Relaxed structures: SnGeSiN4

One point defect at a time was put into SnGeSiN4: Ge-on-Si antisite; N-on-Ge antisite; Ge-on-Sn antisite. The perfect cell has 28 atoms. Its lattice was held, and the atoms relaxed.

SnGeSiN4 (P21/m), relaxed in PBE (VASP):
{"group": "P2_1/m", "cell": {"a": 8.214, "b": 3.145, "c": 8.309, "beta": 119.54}, "sites": [["Ge", "2e", 0.188, 0.25, 0.4064], ["N", "2e", 0.047, 0.75, 0.337], ["N", "2e", 0.3192, 0.75, 0.0073], ["N", "2e", 0.345, 0.25, 0.3028], ["N", "2e", 0.3464, 0.25, 0.66], ["Si", "2e", 0.4119, 0.75, 0.245], ["Sn", "2e", 0.2391, 0.25, 0.8357]]}

A neutral Ge-on-Si antisite in SnGeSiN4 (P21/m), 28-atom cell, relaxed in PBE (VASP):
28
Lattice="0 -6.2906 0 8.2144 0 0.0058 -4.102 3.1453 7.2263" pbc="T T T"
N 2.747 -3.932 0.013
N 2.676 -0.786 0.059
Sn 5.599 -3.932 1.154
Sn 5.533 -0.786 1.179
Ge 2.36 -3.932 1.807
Si 2.361 -0.786 1.767
N 1.514 -2.284 2.173
N 1.514 0.711 2.173
N -1.001 -3.932 2.436
N 4.063 -3.932 2.495
N -1.093 -0.786 2.499
N 3.951 -0.786 2.47
Ge -0.173 -2.343 2.95
Ge -0.173 0.771 2.95
Ge 4.256 -3.932 4.321
Ge 4.232 -0.786 4.301
N 0.136 -2.367 4.768
N 5.088 -2.353 4.85
N 0.136 0.794 4.768
N 5.088 0.781 4.85
N 2.508 -3.932 4.981
N 2.51 -0.786 5.021
Si 1.736 -2.361 5.439
Si 1.736 0.788 5.439
Sn -1.455 -2.365 6.032
Sn -1.455 0.793 6.032
N 1.59 -2.37 7.162
N 1.59 0.798 7.162

A neutral N-on-Ge antisite in SnGeSiN4 (P21/m), 28-atom cell, spin-polarized, relaxed in PBE (VASP):
28
Lattice="0 -6.2906 0 8.2144 0 0.0058 -4.102 3.1453 7.2263" pbc="T T T"
N 2.633 -0.786 0.05
N 3.029 -3.932 0.272
Sn 5.474 -3.932 1.166
Sn 5.599 -0.786 1.158
Si 2.26 -3.932 1.843
Si 2.355 -0.786 1.752
N 1.516 -2.356 2.159
N 1.516 0.783 2.159
N -1.039 -3.932 2.4
N 3.968 -0.786 2.425
N -1.018 -0.786 2.454
N 3.782 -3.932 2.868
Ge -0.202 -2.362 2.986
Ge -0.202 0.79 2.986
N 3.829 -3.932 4.135
Ge 4.316 -0.786 4.292
N 2.557 -3.932 4.814
N 0.153 -2.385 4.811
N 5.19 -2.304 4.752
N 5.19 0.731 4.752
N 0.153 0.813 4.811
N 2.529 -0.786 4.936
Si 1.772 -2.315 5.413
Si 1.772 0.742 5.413
Sn -1.501 -2.318 6.07
Sn -1.501 0.746 6.07
N 1.725 -2.362 7.151
N 1.725 0.789 7.151

A neutral Ge-on-Sn antisite in SnGeSiN4 (P21/m), 28-atom cell, relaxed in PBE (VASP):
28
Lattice="0 -6.2906 0 8.2144 0 0.0058 -4.102 3.1453 7.2263" pbc="T T T"
Sn 5.593 -3.938 1.206
Sn 5.593 -0.78 1.206
Si 2.376 -3.917 1.716
Si 2.376 -0.801 1.716
N 1.586 -2.359 2.15
N 1.564 0.786 2.124
N 3.966 -3.953 2.454
N -1 -3.938 2.476
N -1 -0.78 2.476
N 3.966 -0.765 2.454
Ge -0.115 -2.359 2.929
Ge -0.133 0.786 3.006
Ge 4.247 -3.949 4.309
Ge 4.247 -0.769 4.309
N 0.156 -2.359 4.753
N 5.089 -2.359 4.809
N 0.037 0.786 4.896
N 5.191 0.786 4.876
N 2.506 -3.95 5.029
N 2.506 -0.768 5.029
Si 1.739 -2.359 5.453
Si 1.697 0.786 5.499
Sn -1.447 -2.359 6.013
Ge -1.498 0.786 6.05
N 1.499 -2.359 7.173
N -1.504 -0.692 7.187
N 1.637 0.786 7.221
N -1.504 2.264 7.187
